Sc3Mn2Ag (P4/mmm)

Sc3Mn2Ag was derived from Hf3Mn2Ag (P4/mmm) by replacing Hf by Sc.

How was it computed?
The DFT code relaxed the cell in PBEsol, with the DFT code's soft PAW datasets, plane waves to 420 eV, Gaussian smearing of 0.1 eV. A copy was also relaxed with the hybrid HSE06 and the machine-learned potential PET-OMat-S.

Computing times, on virtual CPUs of a shared Intel Xeon server
Method | k-points | One run
PBEsol | 13×13×4 | 1.9 min on 1 CPU
r2SCAN | 13×13×4 | 2.3 min on 1 CPU
HSE06 | 11×11×3 | 91 s on 12 CPUs
PET-OMat-S | n/a | under 1 s on 1 CPU
One run is the wall time to compute the 6-atom cell from scratch, at fixed geometry with those k-points, plus any analysis of its bands, orbitals and charges, which differs between methods.

A machine-learned potential finds that this structure, once disturbed, distorts and gains at least 15 meV per atom. The formation energy's elemental references include antiferromagnetic fcc Mn. HSE06 tends to make a metal's bands too wide and its moments too large, so a GGA is often nearer to measurement. The density of states is a broadened average over interpolated bands, and can be 20% or more from the value at the Fermi level itself. The spins were started parallel, and another order may lie lower.

Where are the atoms?
data_Sc3Mn2Ag
_symmetry_space_group_name_H-M 'P4/mmm'
_symmetry_Int_Tables_number 123
_cell_length_a 3.136
_cell_length_b 3.136
_cell_length_c 10.311
_cell_angle_alpha 90
_cell_angle_beta 90
_cell_angle_gamma 90
loop_
_atom_site_label
_atom_site_fract_x
_atom_site_fract_y
_atom_site_fract_z
Mn1 0.5 0.5 0.1553
Ag1 0.5 0.5 0.5
Sc1 0 0 0
Sc2 0 0 0.3085

What does the calculation predict?
Property | PBEsol | HSE06 | PET-OMat-S
Formation energy (eV/atom) | −0.033 | n/a | −0.072
Spin moment per atom (μB) | 0.52 | 1.32 | n/a
Volume per atom (Å³) | 16.90 | n/a | 18.15
Bulk modulus (GPa) | 87 | n/a | 61
Density of states at E_F (states/eV per atom) | 1.14 | 0.63 | n/a

It has no band gap in PBEsol, and the states at the Fermi level are mainly Mn d and Sc d. It has none in HSE06 either.

What is known of its stability?
At 0 K, PBEsol finds no imaginary vibration at the zone centre, though PET-OMat-S finds it unstable, with imaginary vibration in a supercell of 24 atoms (down to 97i cm⁻¹).